Relaxed structures: ZnAl2SnO6

The Al and Sn atoms of ZnAl2SnO6 were arranged in different patterns on the sites that they share. All patterns used one cell of 20 atoms with 6 of these sites, and the atoms and the lattice relaxed.

ZnAl2SnO6 (R3), R3 order with 100% unlike pairs, relaxed in HSE06 (VASP):
{"group": "R3", "cell": {"a": 5.021, "c": 13.375}, "sites": [["Al", "3a", 0, 0, 0.4852], ["Al", "3a", 0, 0, 0.9858], ["O", "9b", 0.0472, 0.3447, 0.0566], ["O", "9b", 0.0578, 0.7088, 0.5547], ["Sn", "3a", 0, 0, 0.7762], ["Zn", "3a", 0, 0, 0.2648]]}

ZnAl2SnO6 (R3), R3 order with 100% unlike pairs, relaxed in PBEsol (VASP):
{"group": "R3", "cell": {"a": 5.036, "c": 13.372}, "sites": [["Al", "3a", 0, 0, 0.4851], ["Al", "3a", 0, 0, 0.9855], ["O", "9b", 0.0503, 0.3459, 0.0567], ["O", "9b", 0.0565, 0.7078, 0.5554], ["Sn", "3a", 0, 0, 0.7753], ["Zn", "3a", 0, 0, 0.2638]]}

ZnAl2SnO6 (R3), R3 order with 100% unlike pairs, relaxed in r2SCAN (VASP):
{"group": "R3", "cell": {"a": 5.027, "c": 13.359}, "sites": [["Al", "3a", 0, 0, 0.0143], ["Al", "3a", 0, 0, 0.5149], ["O", "9b", 0.0116, 0.3827, 0.2766], ["O", "9b", 0.015, 0.6245, 0.7782], ["Sn", "3a", 0, 0, 0.2243], ["Zn", "3a", 0, 0, 0.736]]}

ZnAl2SnO6 (R3), R3 order with 77% unlike pairs, relaxed in HSE06 (VASP):
{"group": "R3", "cell": {"a": 5.034, "c": 26.902}, "sites": [["Al", "3a", 0, 0, 0.0074], ["Al", "3a", 0, 0, 0.1083], ["Al", "3a", 0, 0, 0.2561], ["Al", "3a", 0, 0, 0.5049], ["O", "9b", 0.0012, 0.6705, 0.4721], ["O", "9b", 0.0446, 0.7006, 0.9716], ["O", "9b", 0.0555, 0.3512, 0.2231], ["O", "9b", 0.0591, 0.3745, 0.723], ["Sn", "3a", 0, 0, 0.6109], ["Sn", "3a", 0, 0, 0.7602], ["Zn", "3a", 0, 0, 0.3648], ["Zn", "3a", 0, 0, 0.872]]}

ZnAl2SnO6 (R3), R3 order with 77% unlike pairs, relaxed in PBEsol (VASP):
{"group": "R3", "cell": {"a": 5.05, "c": 26.907}, "sites": [["Al", "3a", 0, 0, 0.4949], ["Al", "3a", 0, 0, 0.7438], ["Al", "3a", 0, 0, 0.8914], ["Al", "3a", 0, 0, 0.9929], ["O", "9b", 0.0031, 0.6673, 0.1943], ["O", "9b", 0.0122, 0.631, 0.3618], ["O", "9b", 0.0153, 0.2906, 0.9439], ["O", "9b", 0.0179, 0.3876, 0.1106], ["Sn", "3a", 0, 0, 0.2398], ["Sn", "3a", 0, 0, 0.3888], ["Zn", "3a", 0, 0, 0.1279], ["Zn", "3a", 0, 0, 0.6347]]}

ZnAl2SnO6 (R3), R3 order with 77% unlike pairs, relaxed in r2SCAN (VASP):
{"group": "R3", "cell": {"a": 5.039, "c": 26.887}, "sites": [["Al", "3a", 0, 0, 0.0073], ["Al", "3a", 0, 0, 0.1084], ["Al", "3a", 0, 0, 0.2562], ["Al", "3a", 0, 0, 0.5051], ["O", "9b", 0.0002, 0.6702, 0.4722], ["O", "9b", 0.0467, 0.7023, 0.9716], ["O", "9b", 0.0547, 0.3508, 0.2229], ["O", "9b", 0.0587, 0.3754, 0.7229], ["Sn", "3a", 0, 0, 0.6111], ["Sn", "3a", 0, 0, 0.7602], ["Zn", "3a", 0, 0, 0.365], ["Zn", "3a", 0, 0, 0.872]]}

ZnAl2SnO6 (R3), R3 order with 46% unlike pairs, relaxed in HSE06 (VASP):
{"group": "R3", "cell": {"a": 4.987, "c": 13.722}, "sites": [["Al", "3a", 0, 0, 0.212], ["Al", "3a", 0, 0, 0.5194], ["O", "9b", 0.0202, 0.6364, 0.7854], ["O", "9b", 0.0324, 0.35, 0.273], ["Sn", "3a", 0, 0, 0.0079], ["Zn", "3a", 0, 0, 0.7393]]}

ZnAl2SnO6 (R3), R3 order with 46% unlike pairs, relaxed in PBEsol (VASP):
{"group": "R3", "cell": {"a": 5.003, "c": 13.732}, "sites": [["Al", "3a", 0, 0, 0.4808], ["Al", "3a", 0, 0, 0.788], ["O", "9b", 0.0175, 0.3688, 0.0601], ["O", "9b", 0.0486, 0.6949, 0.5478], ["Sn", "3a", 0, 0, 0.9927], ["Zn", "3a", 0, 0, 0.2609]]}

ZnAl2SnO6 (R3), R3 order with 46% unlike pairs, relaxed in r2SCAN (VASP):
{"group": "R3", "cell": {"a": 4.989, "c": 13.732}, "sites": [["Al", "3a", 0, 0, 0.212], ["Al", "3a", 0, 0, 0.5194], ["O", "9b", 0.0198, 0.6372, 0.7855], ["O", "9b", 0.034, 0.35, 0.273], ["Sn", "3a", 0, 0, 0.0078], ["Zn", "3a", 0, 0, 0.739]]}

ZnAl2SnO6 (R3), R3 order with 23% unlike pairs, relaxed in HSE06 (VASP):
{"group": "R3", "cell": {"a": 5.04, "c": 26.933}, "sites": [["Al", "3a", 0, 0, 0.0007], ["Al", "3a", 0, 0, 0.2576], ["Al", "3a", 0, 0, 0.512], ["Al", "3a", 0, 0, 0.6082], ["O", "9b", 0.0162, 0.6755, 0.97], ["O", "9b", 0.0331, 0.6984, 0.4736], ["O", "9b", 0.0511, 0.3724, 0.7214], ["O", "9b", 0.0624, 0.3572, 0.2247], ["Sn", "3a", 0, 0, 0.1121], ["Sn", "3a", 0, 0, 0.7565], ["Zn", "3a", 0, 0, 0.3572], ["Zn", "3a", 0, 0, 0.8803]]}

ZnAl2SnO6 (R3), R3 order with 23% unlike pairs, relaxed in PBEsol (VASP):
{"group": "R3", "cell": {"a": 5.053, "c": 26.947}, "sites": [["Al", "3a", 0, 0, 0.0006], ["Al", "3a", 0, 0, 0.2578], ["Al", "3a", 0, 0, 0.512], ["Al", "3a", 0, 0, 0.6084], ["O", "9b", 0.0168, 0.6748, 0.97], ["O", "9b", 0.0358, 0.6999, 0.474], ["O", "9b", 0.05, 0.3747, 0.721], ["O", "9b", 0.0608, 0.3572, 0.2247], ["Sn", "3a", 0, 0, 0.1127], ["Sn", "3a", 0, 0, 0.7559], ["Zn", "3a", 0, 0, 0.3573], ["Zn", "3a", 0, 0, 0.8799]]}

ZnAl2SnO6 (R3), R3 order with 23% unlike pairs, relaxed in r2SCAN (VASP):
{"group": "R3", "cell": {"a": 5.044, "c": 26.922}, "sites": [["Al", "3a", 0, 0, 0.3917], ["Al", "3a", 0, 0, 0.4879], ["Al", "3a", 0, 0, 0.7423], ["Al", "3a", 0, 0, 0.9993], ["O", "9b", 0.0013, 0.6333, 0.8594], ["O", "9b", 0.0076, 0.6581, 0.3634], ["O", "9b", 0.01, 0.293, 0.9455], ["O", "9b", 0.0236, 0.3951, 0.1086], ["Sn", "3a", 0, 0, 0.2437], ["Sn", "3a", 0, 0, 0.8875], ["Zn", "3a", 0, 0, 0.1199], ["Zn", "3a", 0, 0, 0.6427]]}
